Crystal record: YZr5Zn6 (Immm)

The starting structure is a calculated one from the Alexandria database (agm006132591).

Structure relaxed by r2SCAN in our DFT code. Also run on that structure: the hybrid HSE06 (our DFT code). Relaxed separately: PBEsol (our DFT code).

Computing times, on virtual CPUs of a shared AMD EPYC server
Method | k-points | One run
r2SCAN (our DFT code) | 7×7×7 | 1.8 min on 1 CPU
r2SCAN (VASP) | 7×7×7 | not given
PBEsol (our DFT code) | 7×7×7 | 71 s on 1 CPU
r2SCAN+SOC (our DFT code) | 7×7×7 | 2 min on 4 CPUs
HSE06 (our DFT code) | 7×7×7 | 1.9 min on 16 CPUs
HISS (our DFT code) | 7×7×7 | 2 min on 16 CPUs
One run is the wall time to compute the 12-atom cell from scratch, at fixed geometry with those k-points, plus any analysis of its bands, orbitals and charges, which differs between methods.

HSE06 tends to make a metal's bands too wide and its moments too large, so a GGA is often nearer to measurement. The density of states is a broadened average over interpolated bands, and can be 20% or more from the value at the Fermi level itself.

The crystal is orthorhombic (Immm). Its primitive cell in fractional coordinates:
a, b, c = 4.749, 6.718, 8.227 Å; α, β, γ = 65.9°, 73.23°, 90°
Zn 0.5 0.2609 0
Zn 0.5 0.7391 0
Zn 0.8304 0.5749 0.3392
Zn 0.1696 0.4251 0.6608
Zn 0.8304 0.0859 0.3392
Zn 0.1696 0.9141 0.6608
Y 0 0 0
Zr 0 0.5 0
Zr 0.6674 0.6674 0.6651
Zr 0.3326 0.3326 0.3349
Zr 0.3338 0.8338 0.3324
Zr 0.6662 0.1662 0.6676

Property | Method and value
Formation energy (eV/atom) | r2SCAN gives −0.306, PBEsol gives −0.283
Volume per atom (Å³) | r2SCAN gives 18.94, PBEsol gives 18.38
Bulk modulus (GPa) | PBEsol gives 107
Density of states within 0.4 eV of E_F (states/eV per atom) | r2SCAN gives 0.63, HSE06 gives 0.47, PBEsol gives 0.69
Shear modulus (GPa) | PBEsol gives 39
Debye temperature from elasticity (K) | PBEsol gives 299

It has no band gap in r2SCAN, and the states at the Fermi level are mainly Zr d. It has none in HSE06 or HISS either. The machine-learned potential PET-MAD-S 1.6 disagrees on the shear modulus, giving 17 GPa.

At 0 K, PBEsol finds no imaginary vibration at the zone centre.